Zn5S4Te (Imm2)

Zn5S4Te was derived from Zn5Se4Te (Imm2; itself made from ZnSe by substitution) by replacing Se by S.

Method
The geometry is from PBEsol (our DFT code, 420 eV cutoff) under symmetry constraints. Single-point runs followed with the hybrid HSE06 (our DFT code). Values from the machine-learned potential PET-OMAD-S+D3(BJ) follow a separate relaxation.

Computing times, on virtual CPUs of a shared AMD EPYC server
Method | k-points | One run
PBEsol (our DFT code) | 7×7×7 | 73 s on 1 CPU
r2SCAN (our DFT code) | 7×7×7 | 87 s on 1 CPU
TASK (VASP) | 7×7×7 | not given
HSE06 (our DFT code) | 4×4×4 | 84 s on 2 CPUs
DD-r2SCANH (our DFT code) | 4×4×4 | 2.8 min on 2 CPUs
PET-OMAD-S+D3(BJ) | n/a | under 1 s on 1 CPU
One run is the wall time to compute the 10-atom cell from scratch, at fixed geometry with those k-points, plus any analysis of its bands, orbitals and charges, which differs between methods. One run of DD-r2SCANH (our DFT code) leaves out the run for its permittivity.

Spin-orbit coupling is left out of the properties listed below, though the crystal holds Te. The formation energy's elemental references include the S8 molecule.

Structure
The crystal is orthorhombic (Imm2). Its primitive cell in POSCAR format:
Zn5S4Te
1.0
-3.8909 0 0
0 0 -5.4745
1.9454 -9.7382 -2.7372
Zn S Te
5 4 1
Direct
0.889 0.1233 0.778
0.3001 0.7121 0.6002
0.6999 0.3123 0.3998
0.111 0.9012 0.222
0.5 0.4483 0
0.3943 0.3548 0.7885
0.7954 0.956 0.5908
0.2046 0.5468 0.4092
0.6057 0.1434 0.2115
0 0.7517 0

Properties
Band gap (eV): PBEsol gives 0.98, HSE06 gives 2.10
Formation energy (eV/atom): PBEsol gives −0.712, PET-OMAD-S+D3(BJ) gives −0.733
Volume per atom (Å³): PBEsol gives 20.74, PET-OMAD-S+D3(BJ) gives 20.12
Bulk modulus (GPa): PBEsol gives 71, PET-OMAD-S+D3(BJ) gives 74
Harmonic-mean electron mass (m_e): PBEsol gives 0.143

In PBEsol the gap is nearly direct; the valence edge is mainly Te p; the conduction edge is mainly Zn s and S s.

Stability
At 0 K, PBEsol finds no imaginary vibration at the zone centre.